ScAu8Ga2 (C2/m)

The starting structure is a calculated one from the Alexandria database (agm003530637).

Method
Structure relaxed by PBEsol in our DFT code. Also run on that structure: the hybrid HSE06 (our DFT code) and the hybrid HISS (our DFT code). Relaxed separately: the machine-learned potential PET-OMat-S.

Computing times, on virtual CPUs of a shared Intel Xeon server
Method | k-points | One run
PBEsol (our DFT code) | 8×5×8 | 2.2 min on 1 CPU
r2SCAN (VASP) | 8×5×8 | not given
HSE06 (our DFT code) | 8×5×8 | 99 s on 16 CPUs
HISS (our DFT code) | 8×5×8 | 2 min on 16 CPUs
PET-OMat-S | n/a | under 1 s on 1 CPU
One run is the wall time to compute the 11-atom cell from scratch, at fixed geometry with those k-points, plus any analysis of its bands, orbitals and charges, which differs between methods.

HSE06 tends to make a metal's bands too wide and its moments too large, so a GGA is often nearer to measurement. HISS tends to make a metal's bands too wide and its moments too large, so a GGA is often nearer to measurement. HISS is a doubly range-separated hybrid on PBE, with exact exchange only at middle range. The density of states is a broadened average over interpolated bands, and can be 20% or more from the value at the Fermi level itself.

Structure
The crystal is monoclinic (C2/m). Its primitive cell in extended XYZ format, in Å:
11
Lattice="0 3.8791 0 -1.9081 0 6.4791 7.4449 -1.9395 0.0142" pbc="T T T"
Sc 0 0 0
Ga 3.48 0 2.208
Ga 2.057 1.94 4.285
Au 0.759 0 2.921
Au 4.778 1.94 3.572
Au 0.916 0 5.797
Au 4.621 1.94 0.697
Au 3.779 0 5.364
Au 1.758 1.94 1.13
Au 6.377 0 1.833
Au -0.84 1.94 4.66

Properties
Property | Method and value
Formation energy (eV/atom) | PBEsol gives −0.315, PET-OMat-S gives −0.312
Volume per atom (Å³) | PBEsol gives 17.02, PET-OMat-S gives 18.00
Bulk modulus (GPa) | PBEsol gives 131, PET-OMat-S gives 100
Density of states within 0.4 eV of E_F (states/eV per atom) | PBEsol gives 0.30, HSE06 gives 0.22, HISS gives 0.21
Shear modulus (GPa) | PBEsol gives 24, PET-OMat-S gives 15
Debye temperature from elasticity (K) | PBEsol gives 163, PET-OMat-S gives 130
Highest phonon at Γ (cm⁻¹) | PBEsol gives 234, PET-OMat-S gives 214

It has no band gap in PBEsol. It has none in HSE06 or HISS either. r2SCAN in our DFT code has no result, as it relaxes the parent to another structure.

Stability
At 0 K, PBEsol finds no imaginary vibration at the zone centre.